Crystal record: Ca3Ni2O5 (Cmmm)

This crystal was built from Sr3Fe2O5 (Cmmm) by replacing Fe by Ni, then replacing Sr by Ca.

r2SCAN: meta-GGA DFT (VASP), gave the structure
PBEsol: plane-wave DFT (VASP), relaxed for itself
PET-OMat-S: machine-learned potential, relaxed for itself
BEEF-vdW: plane-wave DFT (VASP), at the r2SCAN geometry

Computing times, on virtual CPUs of a shared AMD EPYC server
Method | k-points | One run
r2SCAN (VASP) | 10×9×9 | not given
PBEsol (VASP) | 10×9×9 | not given
BEEF-vdW (VASP) | 10×9×9 | not given
PET-OMat-S | n/a | under 1 s on 1 CPU
PBEsol+DMFT (w2dynamics) | 12×10×10 | 23 min on 8 CPUs
One run is the wall time to compute the 10-atom cell from scratch, at fixed geometry with those k-points, plus any analysis of its bands, orbitals and charges, which differs between methods. DMFT's k-points and times are for primitive cells, which can have fewer atoms, and one run covers its bands and all the iterations of its loop.

A machine-learned potential finds that this structure, once disturbed, distorts and gains at least 77 meV per atom. r2SCAN often misses the gap of magnetic compounds like this one. BEEF-vdW is a GGA with nonlocal correlation for dispersion forces, fitted with surface chemistry in mind. The density of states is a broadened average over interpolated bands, and can be 20% or more from the value at the Fermi level itself. The spins were started parallel, and another order may lie lower.

Formation energy (eV/atom): r2SCAN gives −2.292, PBEsol gives −2.116
Spin moment per atom (μB): r2SCAN gives 0.01, PBEsol gives 0.06, BEEF-vdW gives 0.03
Volume per atom (Å³): r2SCAN gives 11.67, PBEsol gives 11.47, PET-OMat-S gives 12.20
Density of states at E_F (states/eV per atom): r2SCAN gives 0.31, PBEsol gives 0.48, BEEF-vdW gives 0.46

It has no band gap in r2SCAN, and the states at the Fermi level are mainly Ni d. Dynamical mean-field theory (PBEsol+DMFT in w2dynamics; U = 8.9 eV and J = 0.93 eV on Ni d; a static U of 8 eV on O p) describes the paramagnet at 600 K. Such results depend on U and J, and a gap is typically 0.6 eV off. The paramagnet is an insulator, whose states are 52% Ni d just below the gap and 77% just above. It has a gap of about 0.7 eV and unscreened d moments of up to 1.7 μB.

At 0 K, PET-OMat-S finds it unstable, with imaginary vibration at the zone centre (down to 90i cm⁻¹).

The crystal is orthorhombic, Cmmm (No. 65), with a = 3.735 Å, b = 19.730 Å, c = 3.167 Å. Its sites are O 2c (0, 1/2, 1/2), 4j (0, 0.0955, 1/2), 4j (0, 0.3079, 1/2); Ni 4j (0, 0.4034, 1/2); Ca 2a (0, 0, 0), 4i (0, 0.1846, 0).